Relaxed structures: CrPd14Te

One point defect at a time was put into CrPd14Te: Pd vacancy (site 1 of 5); Pd vacancy (site 3 of 5); Pd vacancy (site 4 of 5). The perfect cell has 32 atoms. Its lattice was held, and the atoms relaxed.

A neutral Pd vacancy (site 1 of 5) in CrPd14Te (P4/mmm), 32-atom cell, spin-polarized, relaxed in r2SCAN:
{"group": "I4/mmm", "cell": {"a": 7.903, "c": 15.632}, "sites": [["Cr", "4e", 0, 0, 0.2498], ["Pd", "2b", 0, 0, 0.5], ["Pd", "4c", 0, 0.5, 0], ["Pd", "8f", 0.25, 0.25, 0.25], ["Pd", "8h", 0.2499, 0.2499, 0], ["Pd", "16n", 0, 0.2416, 0.1213], ["Pd", "16n", 0, 0.2507, 0.3744], ["Te", "4d", 0, 0.5, 0.25]]}

A neutral Pd vacancy (site 1 of 5) in CrPd14Te (P4/mmm), 32-atom cell, spin-polarized, relaxed in PBEsol:
{"group": "I4/mmm", "cell": {"a": 7.823, "c": 15.503}, "sites": [["Cr", "4e", 0, 0, 0.2489], ["Pd", "2b", 0, 0, 0.5], ["Pd", "4c", 0, 0.5, 0], ["Pd", "8f", 0.25, 0.25, 0.25], ["Pd", "8h", 0.2499, 0.2499, 0], ["Pd", "16n", 0, 0.2417, 0.122], ["Pd", "16n", 0, 0.2495, 0.3741], ["Te", "4d", 0, 0.5, 0.25]]}

A neutral Pd vacancy (site 1 of 5) in CrPd14Te (P4/mmm), 32-atom cell, spin-polarized, relaxed in r2SCAN+rVV10:
{"group": "I4/mmm", "cell": {"a": 7.866, "c": 15.556}, "sites": [["Cr", "4e", 0, 0, 0.2498], ["Pd", "2b", 0, 0, 0.5], ["Pd", "4c", 0, 0.5, 0], ["Pd", "8f", 0.25, 0.25, 0.25], ["Pd", "8h", 0.2497, 0.2497, 0], ["Pd", "16n", 0, 0.2415, 0.1213], ["Pd", "16n", 0, 0.2507, 0.3745], ["Te", "4d", 0, 0.5, 0.25]]}

A neutral Pd vacancy (site 3 of 5) in CrPd14Te (P4/mmm), 32-atom cell, spin-polarized, relaxed in r2SCAN:
{"group": "Fmmm", "cell": {"a": 11.176, "b": 11.176, "c": 15.632}, "sites": [["Cr", "8c", 0, 0.25, 0.25], ["Pd", "4a", 0, 0, 0], ["Pd", "8e", 0.25, 0.25, 0], ["Pd", "8f", 0.25, 0.25, 0.25], ["Pd", "8g", 0.2471, 0, 0.5], ["Pd", "8h", 0, 0.2476, 0.5], ["Pd", "8i", 0, 0, 0.25], ["Pd", "32p", 0.122, 0.1246, 0.3769], ["Pd", "32p", 0.1243, 0.1266, 0.1243], ["Te", "8d", 0.25, 0, 0.25]]}

A neutral Pd vacancy (site 3 of 5) in CrPd14Te (P4/mmm), 32-atom cell, spin-polarized, relaxed in PBEsol:
{"group": "Fmmm", "cell": {"a": 11.063, "b": 11.063, "c": 15.503}, "sites": [["Cr", "8c", 0, 0.25, 0.25], ["Pd", "4a", 0, 0, 0], ["Pd", "8e", 0.25, 0.25, 0], ["Pd", "8f", 0.25, 0.25, 0.25], ["Pd", "8g", 0.2472, 0, 0.5], ["Pd", "8h", 0, 0.247, 0.5], ["Pd", "8i", 0, 0, 0.2501], ["Pd", "32p", 0.122, 0.125, 0.3762], ["Pd", "32p", 0.1238, 0.1269, 0.1248], ["Te", "8d", 0.25, 0, 0.25]]}

A neutral Pd vacancy (site 3 of 5) in CrPd14Te (P4/mmm), 32-atom cell, spin-polarized, relaxed in r2SCAN+rVV10:
{"group": "Fmmm", "cell": {"a": 11.124, "b": 11.124, "c": 15.556}, "sites": [["Cr", "8c", 0, 0.25, 0.25], ["Pd", "4a", 0, 0, 0], ["Pd", "8e", 0.25, 0.25, 0], ["Pd", "8f", 0.25, 0.25, 0.25], ["Pd", "8g", 0.2469, 0, 0.5], ["Pd", "8h", 0, 0.2474, 0.5], ["Pd", "8i", 0, 0, 0.25], ["Pd", "32p", 0.122, 0.1244, 0.377], ["Pd", "32p", 0.1244, 0.1266, 0.1243], ["Te", "8d", 0.25, 0, 0.25]]}

A neutral Pd vacancy (site 4 of 5) in CrPd14Te (P4/mmm), 32-atom cell, spin-polarized, relaxed in r2SCAN:
{"group": "Fmmm", "cell": {"a": 11.176, "b": 11.176, "c": 15.632}, "sites": [["Cr", "8h", 0, 0.2483, 0], ["Pd", "4b", 0, 0, 0.5], ["Pd", "8c", 0, 0.25, 0.25], ["Pd", "8d", 0.25, 0, 0.25], ["Pd", "8e", 0.25, 0.25, 0], ["Pd", "8f", 0.25, 0.25, 0.25], ["Pd", "8i", 0, 0, 0.2502], ["Pd", "32p", 0.1215, 0.1243, 0.1221], ["Pd", "32p", 0.1244, 0.1267, 0.3759], ["Te", "8g", 0.2414, 0, 0]]}

A neutral Pd vacancy (site 4 of 5) in CrPd14Te (P4/mmm), 32-atom cell, spin-polarized, relaxed in PBEsol:
{"group": "Fmmm", "cell": {"a": 11.063, "b": 11.063, "c": 15.503}, "sites": [["Cr", "8h", 0, 0.2496, 0.5], ["Pd", "4b", 0, 0, 0.5], ["Pd", "8c", 0, 0.25, 0.25], ["Pd", "8d", 0.25, 0, 0.25], ["Pd", "8e", 0.25, 0.25, 0], ["Pd", "8f", 0.25, 0.25, 0.25], ["Pd", "8i", 0, 0, 0.25], ["Pd", "32p", 0.121, 0.1248, 0.1217], ["Pd", "32p", 0.1243, 0.1267, 0.3761], ["Te", "8g", 0.2405, 0, 0]]}

A neutral Pd vacancy (site 4 of 5) in CrPd14Te (P4/mmm), 32-atom cell, spin-polarized, relaxed in r2SCAN+rVV10:
{"group": "Fmmm", "cell": {"a": 11.124, "b": 11.124, "c": 15.556}, "sites": [["Cr", "8h", 0, 0.2481, 0], ["Pd", "4b", 0, 0, 0.5], ["Pd", "8c", 0, 0.25, 0.25], ["Pd", "8d", 0.25, 0, 0.25], ["Pd", "8e", 0.25, 0.25, 0], ["Pd", "8f", 0.25, 0.25, 0.25], ["Pd", "8i", 0, 0, 0.2503], ["Pd", "32p", 0.1214, 0.1242, 0.1221], ["Pd", "32p", 0.1245, 0.1266, 0.3758], ["Te", "8g", 0.2412, 0, 0]]}
